Computed properties of Hf2ZrTaN4 (P3m1)

The starting structure is that of HfN (P6_3/mmc), with 1/4 of the Hf replaced by Zr and 1/4 of the Hf replaced by Ta in one ordered arrangement.

How was it computed?
The geometry is from r2SCAN (our DFT code, 500 eV cutoff) under symmetry constraints. Values from PBEsol (our DFT code) follow a separate relaxation.

Computing times, on virtual CPUs of a shared AMD EPYC server
Method | k-points | One run
r2SCAN (our DFT code) | 14×14×4 | 78 s on 1 CPU
PBEsol (our DFT code) | 14×14×4 | 53 s on 1 CPU
mBEEF (VASP) | 14×14×4 | not given
r2SCAN+SOC (our DFT code) | 14×14×4 | 2.1 min on 2 CPUs
HSE06 (our DFT code) | 11×11×3 | 64 s on 4 CPUs
HSE12 (our DFT code) | 11×11×3 | 78 s on 4 CPUs
RPA@r2SCAN (VASP) | n/a | not given
One run is the wall time to compute the 8-atom cell from scratch, at fixed geometry with those k-points, plus any analysis of its bands, orbitals and charges, which differs between methods. The RPA's time for a cell covers about twenty starts of its program, on the primitive cell and several k-meshes, which count as one run.

The resistivity is only the part that phonons cause in a perfect, ordered crystal, by the Boltzmann equation with harmonic phonons and no thermal expansion. In tests, half of 74 compounds measured 1.1 to 2 times r2SCAN's value, or 1.2 to 2.1 times PBEsol's, in part from their defects. A quarter measured more, carbides often several times as much, and a few about a third less than was computed. Spin-orbit coupling is left out, and can matter with Hf or Ta: in tests with Ta, W, Re, Ir and Pt, leaving it out put the resistivity 4 to 36% low. The mean over directions is the inverse of the mean conductivity, and is near a polycrystal's value.

Where are the atoms?
The crystal is trigonal (P3m1). Its primitive cell in extended XYZ format, in Å:
8
Lattice="3.1008 0 0 -1.5504 2.6854 0 0 0 10.9764" pbc="T T T"
N 0 1.79 0.014
N 0 1.79 2.78
N 0 1.79 5.404
N 0 1.79 8.271
Zr 1.55 0.895 6.877
Hf 1.55 0.895 1.351
Hf 0 0 9.615
Ta 0 0 4.105

What does the calculation predict?
Formation energy (eV/atom): r2SCAN gives −1.699, PBEsol gives −1.699
Volume per atom (Å³): r2SCAN gives 11.42, PBEsol gives 11.22
Resistivity from phonons at 300 K (mean over directions), in μΩ cm: r2SCAN gives 39.9, PBEsol gives 26.3
Bulk modulus (GPa): PBEsol gives 294

It has no band gap in r2SCAN, and the states at the Fermi level are mainly Hf d and Zr d. It has none in HSE06 or HSE12 either.

What is known of its stability?
At 0 K, r2SCAN finds no imaginary vibration in a supercell of 400 atoms. The RPA's numerical error is about 5 meV per atom in a crystal with a clear gap and 15 in one without, or at times three times that, so it doesn't resolve smaller differences. In RPA@r2SCAN (VASP), at the r2SCAN geometry, this crystal's formation energy from the elements is −1.598 eV/atom.